Crystal record: Sr2SiO4 (Fddd)

The starting structure is a calculated one from the Open Quantum Materials Database.

Method
The geometry is from HSE06 (our DFT code, 420 eV cutoff) under symmetry constraints. Values from r2SCAN (our DFT code), the machine-learned potential MACE-MPA-0 and r2SCAN+D3(BJ)-ATM (our DFT code) follow a separate relaxation.

Computing times, on virtual CPUs of a shared AMD EPYC server
Method | k-points | One run
HSE06 (our DFT code) | 6×6×6 | 59 s on 6 CPUs
HSE06 (VASP) | 3×3×3 | not given
r2SCAN (our DFT code) | 6×6×6 | 78 s on 1 CPU
r2SCAN+D3(BJ)-ATM (our DFT code) | 6×6×6 | 30 s on 1 CPU
mTASK (VASP) | 6×6×6 | not given
HISS (our DFT code) | 3×3×3 | 63 s on 1 CPU
G0W0@r2SCAN (VASP) | 4×4×4 | not given
MACE-MPA-0 | n/a | under 1 s on 1 CPU
One run is the wall time to compute the 14-atom cell from scratch, at fixed geometry with those k-points, plus any analysis of its bands, orbitals and charges, which differs between methods. Semilocal runs correct the energies, forces and stresses of HSE06 (VASP) and HISS (our DFT code) for a coarse k-mesh, and a single run's time leaves them out.

Structure
{"space_group": "Fddd (No. 70, origin choice 1)", "abc_angstrom": [6.41, 10.218, 12.933], "angles": [90, 90, 90], "sites": [["O", "32h", 0.3493, 0.0985, 0.0671], ["Si", "8b", 0, 0, 0.5], ["Sr", "16f", 0, 0.1865, 0]]}

Sr has 6 O at 2.48 to 2.56 Å; Si has 4 O at 1.64 Å.

Properties
Property | HSE06 | r2SCAN | MACE-MPA-0 | r2SCAN+D3(BJ)-ATM
Band gap (eV) | 5.67 | 4.65 | n/a | 4.69
Formation energy (eV/atom) | −3.086 | −3.246 | −3.146 | −3.288
Volume per atom (Å³) | 15.13 | 15.10 | 15.70 | 14.97
Bulk modulus (GPa) | n/a | n/a | 84 | n/a
Harmonic-mean electron mass (m_e) | n/a | 0.434 | n/a | 0.435
Shear modulus (GPa) | n/a | n/a | 35 | n/a

In HSE06 the gap is indirect; the conduction edge is mainly O s and Sr s. mTASK in the program VASP disagrees on the band gap, giving 7.50 eV.

Experiment
A sample of this composition has been made, with a cell that fits P21/c (Black et al., 2015).

Stability
At 0 K, PBEsol in our DFT code finds no imaginary vibration at the zone centre.